Relaxed structures: Ca2AgO6I

One point defect at a time was put into Ca2AgO6I: Ca vacancy (site 2 of 2); I interstitial; Li interstitial. The perfect cell has 30 atoms. Its lattice was held, and the atoms relaxed.

Ca2AgO6I (R3), relaxed in PBEsol (Quantum ESPRESSO):
{"group": "R3", "cell": {"a": 5.729, "c": 15.168}, "sites": [["Ag", "3a", 0, 0, 0.0009], ["Ca", "3a", 0, 0, 0.2584], ["Ca", "3a", 0, 0, 0.7783], ["I", "3a", 0, 0, 0.5735], ["O", "9b", 0.0609, 0.3811, 0.1747], ["O", "9b", 0.0785, 0.6808, 0.3208]]}

Ca2AgO6I (R3), relaxed in r2SCAN (VASP):
{"group": "R3", "cell": {"a": 5.752, "c": 14.568}, "sites": [["Ag", "3a", 0, 0, 0.0379], ["Ca", "3a", 0, 0, 0.2669], ["Ca", "3a", 0, 0, 0.7816], ["I", "3a", 0, 0, 0.5679], ["O", "9b", 0.0065, 0.7436, 0.6487], ["O", "9b", 0.0752, 0.3751, 0.1657]]}

A neutral Ca vacancy (site 2 of 2) in Ca2AgO6I (R3), 30-atom cell, spin-polarized, relaxed in PBEsol (Quantum ESPRESSO):
29
Lattice="-5.7286 0 0 2.8643 -4.9611 0 0 0 15.168" pbc="T T T"
Ag 0 0 0.98
Ca 0 -3.307 1.62
O -3.561 -3.087 2.432
O -1.275 -1.541 2.432
O -3.757 -0.333 2.432
I -2.864 -1.654 3.408
Ag 0 -3.307 4.699
O -1.981 -2.791 4.741
O -4.291 -1.85 4.741
O -2.321 -0.32 4.741
Ca -2.864 -1.654 6.696
O -1.258 -4.929 7.775
O 2.033 -3.586 7.775
O -0.775 -1.407 7.775
I 0 0 8.76
Ca 0 -3.307 9.032
O 1.367 -4.894 9.991
O -2.057 -3.698 9.991
O 0.691 -1.331 9.991
Ag -2.864 -1.654 10.249
Ca 0 0 11.935
O -0.655 -4.773 12.753
O 1.597 -3.142 12.753
O -0.942 -2.007 12.753
I 0 -3.307 13.741
Ca -2.864 -1.654 14.16
O 0.829 -4.587 14.951
O -1.523 -3.386 14.951
O 0.693 -1.949 14.951

A neutral I interstitial in Ca2AgO6I (R3), 30-atom cell, relaxed in PBEsol (Quantum ESPRESSO):
31
Lattice="-5.7286 0 0 2.8643 -4.9611 0 0 0 15.168" pbc="T T T"
O 0.516 -4.398 0.08
O -1.739 -3.053 0.084
O 0.568 -1.803 0.107
Ag 2.666 -4.779 0.829
Ca -0.16 -3.233 2.032
O -3.626 -3.127 2.581
O -1.401 -1.386 2.6
O -3.961 -0.33 2.652
I -2.988 -1.65 3.608
Ca -0.118 -0.02 4.164
O -2.14 -2.961 4.732
O -4.499 -1.774 4.798
O -2.261 -0.383 4.859
Ag -0.094 -3.38 5.65
Ca -2.885 -1.864 6.729
O -1.173 -4.836 7.163
O 1.986 -3.994 7.296
O -0.618 -1.812 7.418
I -5.573 -0.246 8.339
Ca 0.153 -3.721 8.667
O -4.143 -1.819 9.013
O -1.293 -0.237 9.787
O -1.738 -4.187 9.863
Ag -1.519 -2.195 10.68
I -4.259 -2.134 10.99
Ca -2.996 -4.695 11.918
O -0.924 -4.457 13.021
O -1.024 -1.683 13.044
O 1.456 -3.019 13.128
I -0.24 -3.075 14.102
Ca -3.072 -1.402 14.454

A neutral I interstitial in Ca2AgO6I (R3), 30-atom cell, relaxed in r2SCAN (VASP):
31
Lattice="-5.7519 0 0 2.876 -4.9813 0 0 0 14.5678" pbc="T T T"
O 0.51 -4.407 0.139
O -1.713 -3.115 0.121
O 0.545 -1.859 0.197
Ag 2.674 -4.813 0.708
Ca -0.178 -3.225 2.095
O -3.616 -3.078 2.396
O -1.458 -1.32 2.414
O -3.999 -0.34 2.503
I -3.005 -1.635 3.408
Ca -0.116 -0.008 4.082
O -2.123 -2.934 4.468
O -4.49 -1.802 4.576
O -2.298 -0.396 4.652
Ag -0.095 -3.392 5.355
Ca -2.906 -1.88 6.504
O -1.264 -4.856 6.805
O 1.983 -4.074 6.924
O -0.621 -1.825 7.072
I 0.121 -0.257 7.976
Ca 0.132 -3.739 8.298
O -4.074 -1.847 8.602
O -1.831 -4.17 9.401
O -1.343 -0.251 9.364
Ag -1.447 -2.23 10.348
I -4.21 -2.124 10.545
Ca -3.021 -4.712 11.514
O -0.876 -4.438 12.478
O -0.99 -1.685 12.595
O 1.471 -3.021 12.679
I -0.218 -3.101 13.59
Ca -3.082 -1.437 14.095

A neutral Li interstitial in Ca2AgO6I (R3), 30-atom cell, relaxed in PBEsol (Quantum ESPRESSO):
31
Lattice="-5.7286 0 0 2.8643 -4.9611 0 0 0 15.168" pbc="T T T"
Ag 0 0 0.562
Ca 0 -3.307 1.77
O -3.543 -3.127 2.549
O -1.249 -1.505 2.549
O -3.801 -0.33 2.549
I -2.864 -1.654 3.547
Ca 0 0 3.957
O -2.132 -2.972 4.784
O -4.372 -1.629 4.784
O -2.089 -0.36 4.784
Ag 0 -3.307 5.135
Ca -2.864 -1.654 6.658
O -3.643 -3.563 7.654
O -0.822 -1.373 7.654
O -4.128 -0.025 7.654
Ca 0 -3.307 8.562
I 0 0 8.721
O 1.26 -4.736 10.001
O -1.867 -3.684 10.001
O 0.608 -1.502 10.001
Ag -2.864 -1.654 10.138
Li 0 -3.307 11.226
Ca 0 0 11.809
O -0.709 -4.683 12.761
O 1.546 -3.233 12.761
O -0.837 -2.006 12.761
I 0 -3.307 13.879
Ca -2.864 -1.654 14.021
O 0.707 -4.661 15.035
O -1.526 -3.243 15.035
O 0.819 -2.018 15.035

A neutral Li interstitial in Ca2AgO6I (R3), 30-atom cell, relaxed in r2SCAN (VASP):
31
Lattice="-5.7519 0 0 2.876 -4.9813 0 0 0 14.5678" pbc="T T T"
Ag 0 0 0.572
Ca 0 -3.321 1.851
O -3.485 -3.142 2.381
O -1.288 -1.447 2.381
O -3.855 -0.392 2.381
I -2.876 -1.66 3.348
Ca 0 0 3.921
O -2.068 -2.924 4.528
O -4.374 -1.728 4.528
O -2.186 -0.329 4.528
Ag 0 -3.321 5.295
Ca -2.876 -1.66 6.418
O -1.288 -4.912 7.192
O 2.022 -3.641 7.192
O -0.734 -1.409 7.192
Ca 0 -3.321 8.242
I 0 0 8.285
O 1.267 -4.774 9.579
O -1.892 -3.691 9.579
O 0.625 -1.497 9.579
Ag -2.876 -1.66 9.832
Li 0 -3.321 10.785
Ca 0 0 11.378
O -0.687 -4.69 12.259
O 1.529 -3.231 12.259
O -0.842 -2.042 12.259
I 0 -3.321 13.362
Ca -2.876 -1.66 13.559
O 0.709 -4.648 14.483
O -1.504 -3.271 14.483
O 0.795 -2.043 14.483
